Computed properties of CaCuSi (P-62m)

This crystal was modelled from ScCuSi (P-62m) by replacing Sc by Ca.

How was it computed?
We optimised the atoms and lattice with plane-wave PBE in VASP, keeping the symmetry. For comparison we relaxed it with the machine-learned potential SevenNet-0.

Computing times, on virtual CPUs of a shared server
Method | k-points | One run
PBE (VASP) | 6×6×9 | not given
r2SCAN (GPAW) | 6×6×9 | 9.7 min on 8 CPUs
SevenNet-0 | n/a | under 1 s on 1 CPU
One run is the wall time to compute the 9-atom cell from scratch, at fixed geometry with those k-points, plus any analysis of its bands, orbitals and charges, which differs between methods.

The density of states is a broadened average over interpolated bands, and can be 20% or more from the value at the Fermi level itself.

What does the calculation predict?
Property | PBE | SevenNet-0
Formation energy (eV/atom) | −0.263 | −0.285
Volume per atom (Å³) | 18.67 | 18.71
Bulk modulus (GPa) | n/a | 75
Density of states at E_F (states/eV per atom) | 0.51 | n/a
Shear modulus (GPa) | n/a | 29
Debye temperature from elasticity (K) | n/a | 344
Highest phonon at Γ (cm⁻¹) | n/a | 311

It has no band gap in PBE, and the states at the Fermi level are mainly Cu d and Si p. Local-orbital PBEsol in the program SIESTA disagrees on the shear modulus, giving 45 GPa.

What is known of its stability?
At 0 K, local-orbital PBEsol in the program SIESTA finds no imaginary vibration at the zone centre.

Where are the atoms?
Hexagonal, P-62m (No. 189), with a = 6.695 Å, c = 4.329 Å
Si 2c (1/3, 2/3, 0), 1b (0, 0, 1/2)
Ca 3g (0, 0.5645, 1/2)
Cu 3f (0, 0.2302, 0)